Relaxed structures: HfTiInAl

One point defect at a time was put into HfTiInAl: Al vacancy; In vacancy; Ti-on-Hf antisite. The perfect cell has 32 atoms. Its lattice was held, and the atoms relaxed.

A neutral Al vacancy in HfTiInAl (P4mm), 32-atom cell, relaxed in r2SCAN:
{"group": "I4mm", "cell": {"a": 8.41, "c": 16.964}, "sites": [["Al", "2a", 0, 0, 0.1189], ["Al", "4b", 0, 0.5, 0.1194], ["Al", "8c", 0.2461, 0.2461, 0.1193], ["Hf", "8d", 0, 0.2489, 0.5032], ["Hf", "8d", 0, 0.2508, 0.9974], ["In", "2a", 0, 0, 0.3619], ["In", "2a", 0, 0, 0.8544], ["In", "4b", 0, 0.5, 0.3591], ["In", "8c", 0.2495, 0.2495, 0.3592], ["Ti", "8d", 0, 0.2494, 0.2305], ["Ti", "8d", 0, 0.2504, 0.7261]]}

A neutral Al vacancy in HfTiInAl (P4mm), 32-atom cell, relaxed in PBEsol:
{"group": "I4mm", "cell": {"a": 8.357, "c": 16.802}, "sites": [["Al", "2a", 0, 0, 0.1191], ["Al", "4b", 0, 0.5, 0.1197], ["Al", "8c", 0.2465, 0.2465, 0.1195], ["Hf", "8d", 0, 0.2485, 0.5026], ["Hf", "8d", 0, 0.2508, 0.9971], ["In", "2a", 0, 0, 0.3616], ["In", "2a", 0, 0, 0.855], ["In", "4b", 0, 0.5, 0.3589], ["In", "8c", 0.2496, 0.2496, 0.3591], ["Ti", "8d", 0, 0.2492, 0.7265], ["Ti", "8d", 0, 0.2494, 0.2308]]}

A neutral In vacancy in HfTiInAl (P4mm), 32-atom cell, relaxed in r2SCAN:
{"group": "I4mm", "cell": {"a": 8.41, "c": 16.964}, "sites": [["Al", "2a", 0, 0, 0.117], ["Al", "2a", 0, 0, 0.6224], ["Al", "4b", 0, 0.5, 0.119], ["Al", "8c", 0.2495, 0.2495, 0.119], ["Hf", "8d", 0, 0.2493, 0.5002], ["Hf", "8d", 0, 0.2513, 0.9971], ["In", "2a", 0, 0, 0.3597], ["In", "4b", 0, 0.5, 0.3593], ["In", "8c", 0.2432, 0.2432, 0.8591], ["Ti", "8d", 0, 0.2488, 0.2289], ["Ti", "8d", 0, 0.2532, 0.7307]]}

A neutral In vacancy in HfTiInAl (P4mm), 32-atom cell, relaxed in PBEsol:
{"group": "I4mm", "cell": {"a": 8.357, "c": 16.802}, "sites": [["Al", "2a", 0, 0, 0.1174], ["Al", "2a", 0, 0, 0.6219], ["Al", "4b", 0, 0.5, 0.1194], ["Al", "8c", 0.2495, 0.2495, 0.1192], ["Hf", "8d", 0, 0.2494, 0.4994], ["Hf", "8d", 0, 0.2509, 0.9971], ["In", "2a", 0, 0, 0.3597], ["In", "4b", 0, 0.5, 0.359], ["In", "8c", 0.2421, 0.2421, 0.859], ["Ti", "8d", 0, 0.2485, 0.2296], ["Ti", "8d", 0, 0.2519, 0.7306]]}

A neutral Ti-on-Hf antisite in HfTiInAl (P4mm), 32-atom cell, relaxed in r2SCAN:
{"group": "I4mm", "cell": {"a": 8.41, "c": 16.964}, "sites": [["Al", "8d", 0, 0.2457, 0.1189], ["Al", "8d", 0, 0.249, 0.6185], ["Hf", "2a", 0, 0, 0.4985], ["Hf", "4b", 0, 0.5, 0.4996], ["Hf", "8c", 0.2464, 0.2464, 0.999], ["In", "8d", 0, 0.2482, 0.8596], ["In", "8d", 0, 0.2508, 0.3595], ["Ti", "2a", 0, 0, 0.0001], ["Ti", "2a", 0, 0, 0.2311], ["Ti", "2a", 0, 0, 0.7287], ["Ti", "4b", 0, 0.5, 0.2288], ["Ti", "8c", 0.2499, 0.2499, 0.7294]]}

A neutral Ti-on-Hf antisite in HfTiInAl (P4mm), 32-atom cell, relaxed in PBEsol:
{"group": "I4mm", "cell": {"a": 8.357, "c": 16.802}, "sites": [["Al", "8d", 0, 0.2457, 0.119], ["Al", "8d", 0, 0.2493, 0.6187], ["Hf", "2a", 0, 0, 0.498], ["Hf", "4b", 0, 0.5, 0.4991], ["Hf", "8c", 0.2465, 0.2465, 0.9985], ["In", "8d", 0, 0.2482, 0.8595], ["In", "8d", 0, 0.2509, 0.3594], ["Ti", "2a", 0, 0, 0.2316], ["Ti", "2a", 0, 0, 0.7291], ["Ti", "2a", 0, 0, 0.9994], ["Ti", "4b", 0, 0.5, 0.2292], ["Ti", "8c", 0.2499, 0.2499, 0.7298]]}
